Computed properties of In2BP2As (P3m1)

In2BP2As was derived from In2GaP2As (P3m1; itself made from InP by substitution) by replacing Ga by B.

How was it computed?
The geometry is from r2SCAN (VASP, 520 eV cutoff) under symmetry constraints. Values from PBEsol (VASP) and the machine-learned potential MACE-MPA-0 follow a separate relaxation.

Computing times, on virtual CPUs of a shared Intel Xeon server
Method | k-points | One run
r2SCAN (VASP) | 11×11×4 | 5.4 min on 1 CPU
PBEsol (VASP) | 11×11×4 | 2 min on 1 CPU
LAK (VASP) | 11×11×4 | 3.8 min on 2 CPUs
HSE03 (VASP) | 6×6×2 | 2.6 min on 8 CPUs
MACE-MPA-0 | n/a | under 1 s on 1 CPU
One run is the wall time to compute the 6-atom cell from scratch, at fixed geometry with those k-points, plus any analysis of its bands, orbitals and charges, which differs between methods.

A machine-learned potential finds that this structure, once disturbed, distorts and gains at least 140 meV per atom. The formation energy's elemental references include orthorhombic P. The hardness isn't simulated, but is estimated as 0.151 times the shear modulus, by Teter's empirical rule. In tests on known covalent crystals, that was typically within 20% of the measured hardness, and at times 50% off. It leaves out the hardening of real samples by alloying, dopants and other defects.

Where are the atoms?
The crystal is trigonal (P3m1). Its primitive cell in extended XYZ format, in Å:
6
Lattice="3.923 0 0 -1.9615 3.3974 0 0 0 9.8281" pbc="T T T"
P 1.961 1.132 6.062
P 0 2.265 8.599
B 0 2.265 6.664
As 0 0 2.377
In 0 0 9.621
In 1.961 1.132 3.532

What does the calculation predict?
Formation energy (eV/atom): r2SCAN gives 0.039, PBEsol gives 0.156, MACE-MPA-0 gives 0.154
Volume per atom (Å³): r2SCAN gives 21.83, PBEsol gives 21.45, MACE-MPA-0 gives 22.48
Bulk modulus (GPa): r2SCAN gives 73, PBEsol gives 72
Vickers hardness estimate (GPa): r2SCAN gives 3.0, PBEsol gives 3.7

It has no band gap in r2SCAN.

What is known of its stability?
At 0 K, PBEsol finds no imaginary vibration at the zone centre, though MACE-MPA-0 finds almost no stiffness against one strain. In r2SCAN it is unstable against its elements.